Crystal record: Mn2Fe3Ni7 (Fmmm)

The starting structure is that of Ni3Fe (I4/mmm), with 2/9 of the Ni replaced by Mn in one ordered arrangement.

Structure relaxed by r2SCAN in a DFT program. Relaxed separately: PBEsol and the machine-learned potential SevenNet-0.

Computing times, on virtual CPUs of a shared Intel Xeon (Granite Rapids) server
Method | k-points | One run
r2SCAN | 8×8×8 | 93 s on 16 CPUs
PBEsol | 8×8×8 | 1.7 min on 16 CPUs
r2SCAN+rVV10 | 8×8×8 | 2.1 min on 8 CPUs
SevenNet-0 | n/a | under 1 s on 1 CPU
One run is the wall time to compute the 12-atom cell from scratch, at fixed geometry with those k-points, plus any analysis of its bands, orbitals and charges, which differs between methods.

r2SCAN tends to overstate a metal's moments. The formation energy's elemental references include antiferromagnetic fcc Mn. The density of states is a broadened average over interpolated bands, and can be 20% or more from the value at the Fermi level itself. The spins were started parallel, and another order may lie lower.

The crystal is orthorhombic (Fmmm). Its primitive cell in POSCAR format:
Mn2Fe3Ni7
1.0
2.612 3.3722 0
-2.612 3.3722 0
2.612 0 7.833
Mn Fe Ni
2 3 7
Direct
0.6687 0.3313 0.6627
0.3313 0.6687 0.3373
0.1597 0.8403 0.6806
0.5 0.5 0
0.8403 0.1597 0.3194
0.5819 0.9181 0.8363
0.0819 0.4181 0.8363
0 0 0
0.9181 0.5819 0.1637
0.4181 0.0819 0.1637
0.25 0.25 0.5
0.75 0.75 0.5

Formation energy (eV/atom): r2SCAN gives −0.124, PBEsol gives −0.007, SevenNet-0 gives 0.002
Bulk modulus (GPa): SevenNet-0 gives 135
Density of states within 0.4 eV of E_F (states/eV per atom): r2SCAN gives 0.59, PBEsol gives 1.13

At 0 K, SevenNet-0 finds no imaginary vibration in a supercell of 48 atoms.